Relaxed structures: LaPdZn2Si

The amount of In in LaPdZn2Si was varied, by putting it in place of one Si atom in cells of 45 and 25 atoms. In each cell the atoms and the lattice relaxed.

LaPdZn2Si (Imm2), relaxed in HSE06:
{"group": "Imm2", "cell": {"a": 4.268, "b": 4.347, "c": 10.266}, "sites": [["La", "2a", 0, 0, 0.9998], ["Pd", "2b", 0, 0.5, 0.7335], ["Si", "2a", 0, 0, 0.6191], ["Zn", "2a", 0, 0, 0.3795], ["Zn", "2b", 0, 0.5, 0.2457]]}

In substituting for Si in LaPdZn2Si (Imm2), 11.1% In, relaxed in r2SCAN:
{"group": "Imm2", "cell": {"a": 12.939, "b": 13.077, "c": 10.162}, "sites": [["In", "2b", 0, 0.5, 0.0257], ["La", "2b", 0, 0.5, 0.6678], ["La", "4c", 0.1651, 0, 0.1677], ["La", "4d", 0, 0.1669, 0.6645], ["La", "8e", 0.1686, 0.331, 0.1715], ["Pd", "2a", 0, 0, 0.9315], ["Pd", "4c", 0.1709, 0.5, 0.4316], ["Pd", "4d", 0, 0.3081, 0.9205], ["Pd", "8e", 0.1691, 0.1661, 0.4331], ["Si", "4c", 0.1622, 0, 0.5523], ["Si", "4d", 0, 0.1599, 0.0566], ["Si", "8e", 0.166, 0.3338, 0.5448], ["Zn", "2a", 0, 0, 0.423], ["Zn", "2b", 0, 0.5, 0.2942], ["Zn", "4c", 0.1642, 0, 0.7905], ["Zn", "4c", 0.1853, 0.5, 0.9148], ["Zn", "4d", 0, 0.1663, 0.2945], ["Zn", "4d", 0, 0.3333, 0.4191], ["Zn", "8e", 0.1652, 0.1673, 0.9215], ["Zn", "8e", 0.1667, 0.3352, 0.7877]]}

In substituting for Si in LaPdZn2Si (Imm2), 11.1% In, relaxed in PBEsol:
{"group": "Imm2", "cell": {"a": 12.832, "b": 12.899, "c": 10.098}, "sites": [["In", "2b", 0, 0.5, 0.6924], ["La", "2b", 0, 0.5, 0.3352], ["La", "4c", 0.1655, 0, 0.8343], ["La", "4d", 0, 0.1671, 0.331], ["La", "8e", 0.1685, 0.3312, 0.8371], ["Pd", "2a", 0, 0, 0.5975], ["Pd", "4c", 0.1696, 0.5, 0.0973], ["Pd", "4d", 0, 0.3076, 0.5865], ["Pd", "8e", 0.169, 0.1662, 0.0996], ["Si", "4c", 0.1619, 0, 0.2198], ["Si", "4d", 0, 0.1595, 0.7245], ["Si", "8e", 0.166, 0.334, 0.2128], ["Zn", "2a", 0, 0, 0.0893], ["Zn", "2b", 0, 0.5, 0.9584], ["Zn", "4c", 0.1648, 0, 0.457], ["Zn", "4c", 0.1853, 0.5, 0.5817], ["Zn", "4d", 0, 0.1668, 0.9613], ["Zn", "4d", 0, 0.3342, 0.0867], ["Zn", "8e", 0.1655, 0.1672, 0.5886], ["Zn", "8e", 0.1669, 0.3351, 0.4539]]}

In substituting for Si in LaPdZn2Si (Imm2), 11.1% In, relaxed in HSE06:
{"group": "Imm2", "cell": {"a": 12.956, "b": 13.121, "c": 10.246}, "sites": [["In", "2b", 0, 0.5, 0.6903], ["La", "2b", 0, 0.5, 0.3327], ["La", "4c", 0.1653, 0, 0.8326], ["La", "4d", 0, 0.1668, 0.3301], ["La", "8e", 0.1693, 0.3306, 0.8366], ["Pd", "2a", 0, 0, 0.5992], ["Pd", "4c", 0.17, 0.5, 0.0995], ["Pd", "4d", 0, 0.3075, 0.589], ["Pd", "8e", 0.1684, 0.166, 0.1013], ["Si", "4c", 0.1618, 0, 0.2201], ["Si", "4d", 0, 0.1594, 0.7232], ["Si", "8e", 0.1658, 0.3338, 0.2117], ["Zn", "2a", 0, 0, 0.0903], ["Zn", "2b", 0, 0.5, 0.9567], ["Zn", "4c", 0.1644, 0, 0.4573], ["Zn", "4c", 0.1861, 0.5, 0.5825], ["Zn", "4d", 0, 0.1665, 0.96], ["Zn", "4d", 0, 0.3339, 0.0859], ["Zn", "8e", 0.1655, 0.1674, 0.5891], ["Zn", "8e", 0.1668, 0.3354, 0.4541]]}

In substituting for Si in LaPdZn2Si (Imm2), 20% In, relaxed in r2SCAN:
25
Lattice="6.4976 2.1859 -5.0705 6.4976 2.1859 5.0705 2.1787 -6.596 5.0705" pbc="T T T"
La 6.526 2.181 -5.034
Pd 6.445 0.379 -2.482
Zn 8.665 2.182 -2.474
La 8.66 -0.007 -0.084
La 4.305 -0.002 0.036
Zn 6.505 -2.209 1.161
Zn 6.561 2.165 1.249
Zn 10.769 2.2 1.249
Zn 2.217 -2.244 1.371
Zn 10.794 -2.174 1.371
Zn 10.497 0.048 2.525
Zn 6.507 -4.349 2.576
Zn 6.503 -0.069 2.576
Pd 4.461 -2.352 2.693
Pd 8.549 -2.066 2.693
Pd 8.665 2.182 2.737
In 13.003 -0.023 3.54
Si 8.67 -4.21 3.886
Si 4.341 -0.207 3.886
Si 4.441 -4.443 3.993
Si 8.57 0.025 3.993
La 10.849 -2.225 4.987
La 6.505 -2.209 5.205
Zn 9.011 -2.28 7.595
Pd 6.566 -4.796 7.659

In substituting for Si in LaPdZn2Si (Imm2), 20% In, relaxed in PBEsol:
25
Lattice="6.4312 2.1494 -5.0386 6.4312 2.1494 5.0386 2.1659 -6.5139 5.0386" pbc="T T T"
La 6.456 2.145 -4.999
Pd 6.371 0.372 -2.473
Zn 8.577 2.143 -2.457
La 8.573 -0.025 -0.099
La 4.267 -0.009 0.04
Zn 6.444 -2.189 1.119
Zn 6.506 2.114 1.228
Zn 10.648 2.172 1.228
Zn 2.201 -2.225 1.377
Zn 10.688 -2.153 1.377
Zn 10.383 0.051 2.507
Zn 6.441 -4.293 2.565
Zn 6.448 -0.084 2.565
Pd 4.439 -2.335 2.67
Pd 8.45 -2.042 2.67
Pd 8.577 2.143 2.728
In 12.876 -0.039 3.5
Si 8.588 -4.158 3.869
Si 4.301 -0.22 3.869
Si 4.404 -4.392 3.997
Si 8.485 0.014 3.997
La 10.748 -2.203 4.939
La 6.444 -2.189 5.182
Zn 8.937 -2.279 7.545
Pd 6.518 -4.75 7.604

In substituting for Si in LaPdZn2Si (Imm2), 20% In, relaxed in HSE06:
25
Lattice="6.5067 2.18 -5.0997 6.5067 2.18 5.0997 2.201 -6.6354 5.0997" pbc="T T T"
La 6.558 2.177 -5.028
Pd 6.386 0.35 -2.47
Zn 8.679 2.17 -2.485
La 8.701 -0.039 -0.129
La 4.293 -0.016 0.072
Zn 6.526 -2.237 1.148
Zn 6.614 2.142 1.192
Zn 10.743 2.199 1.192
Zn 2.203 -2.288 1.424
Zn 10.849 -2.187 1.424
Zn 6.488 -4.411 2.595
Zn 6.564 -0.064 2.595
Zn 10.51 0.072 2.552
Pd 4.489 -2.41 2.719
Pd 8.563 -2.065 2.719
Pd 8.679 2.17 2.766
In 13.033 -0.057 3.547
Si 8.692 -4.238 3.856
Si 4.36 -0.236 3.856
Si 4.456 -4.493 4.062
Si 8.596 0.018 4.062
La 10.858 -2.256 4.971
La 6.526 -2.237 5.213
Pd 6.666 -4.824 7.729
Zn 9.049 -2.366 7.652
